Orthorhombic Cs2SiCTe from first principles

Cs2SiCTe was built from Rb2SiCSe (Ima2; itself made from Cs2SiAs2 by substitution) by replacing Rb by Cs, then replacing Se by Te.

How was it computed?
We optimised the atoms and lattice with plane-wave PBEsol in VASP, keeping the symmetry. We then ran the hybrid HSE06@PBE (GPAW) on the result. For comparison we relaxed it with the machine-learned potential PET-OMat-S.

Computing times, on virtual CPUs of a shared server
Method | k-points | One run
PBEsol (VASP) | 6×6×6 | not given
HSE06@PBE (GPAW) | 3×3×3 | 2.8 min on 4 CPUs
PET-OMat-S | n/a | under 1 s on 1 CPU
One run is the wall time to compute the 10-atom cell from scratch, at fixed geometry with those k-points, plus any analysis of its bands, orbitals and charges, which differs between methods.

A machine-learned potential finds that this structure, once disturbed, distorts and gains at least 151 meV per atom. Spin-orbit coupling is left out of the properties listed below, though the crystal holds Te. The formation energy's elemental references include diamond-cubic C.

What does the calculation predict?
Property | PBEsol | HSE06@PBE | PET-OMat-S
Band gap (eV) | 1.51 | 2.24 | n/a
Formation energy (eV/atom) | −0.024 | n/a | −0.031
Volume per atom (Å³) | 34.08 | n/a | 38.18
Harmonic-mean electron mass (m_e) | 0.831 | n/a | n/a

In PBEsol the gap is indirect; the valence edge is mainly Te p and C p. Local-orbital PBEsol+D3 in the program SIESTA disagrees on the harmonic-mean electron mass, giving 0.441 m_e.

What is known of its stability?
At 0 K, PET-OMat-S finds it unstable, with imaginary vibration at the zone centre (down to 37i cm⁻¹).

Where are the atoms?
{"space_group": "Ima2 (No. 46)", "abc_angstrom": [5.94, 8.04, 14.271], "angles": [90, 90, 90], "sites": [["C", "4b", 0.25, 0.0787, 0.1562], ["Si", "4a", 0, 0, 0.2119], ["Te", "4b", 0.75, 0.1822, 0.345], ["Cs", "4b", 0.25, 0.6626, 0.1075], ["Cs", "4b", 0.25, 0.3435, 0.4294]]}